Trigonal KLaAsCl from first principles

This crystal was derived from CsLaAsCl (R3m; itself made from RbPrS2 by substitution) by replacing Cs by K.

We optimised the atoms and lattice with plane-wave PBEsol in VASP, keeping the symmetry. We then ran the hybrid PBE0@PBE (GPAW) on the result. For comparison we relaxed it with the machine-learned potential PET-OMAD-S.

Computing times, on virtual CPUs of a shared server
Method | k-points | One run
PBEsol (VASP) | 8×8×8 | not given
PBE0@PBE (GPAW) | 4×4×4 | 7.7 min on 2 CPUs
PET-OMAD-S | n/a | under 1 s on 1 CPU
One run is the wall time to compute the 4-atom cell from scratch, at fixed geometry with those k-points, plus any analysis of its bands, orbitals and charges, which differs between methods.

The crystal is trigonal (R3m). Its primitive cell in JSON:
{"lattice_angstrom": [[-4.4058, 0.0, 0.0], [2.2029, 3.8155, 0.0], [2.2029, -1.2718, -7.4019]], "species": ["Cl", "As", "K", "La"], "fractional": [[0.4823, 0.2411, 0.7234], [0.528, 0.764, 0.292], [0.006, 0.003, 0.009], [0.9837, 0.4919, 0.4756]]}

K has 3 As at 3.30 and 3 Cl at 3.31 Å; La has 3 As at 2.88 and 3 Cl at 3.14 Å.

At 0 K, PET-OMAD-S finds no imaginary vibration in a supercell of 16 atoms.

Property | Method and value
Band gap (eV) | PBEsol gives 1.76, PBE0@PBE gives 3.43
Formation energy (eV/atom) | PBEsol gives −1.490, PET-OMAD-S gives −1.462
Volume per atom (Å³) | PBEsol gives 31.11, PET-OMAD-S gives 30.99
Bulk modulus (GPa) | PET-OMAD-S gives 28
Harmonic-mean electron mass (m_e) | PBEsol gives 1.027

In PBEsol the gap is direct; the valence edge is mainly As p and La d; the conduction edge is mainly La d and La f.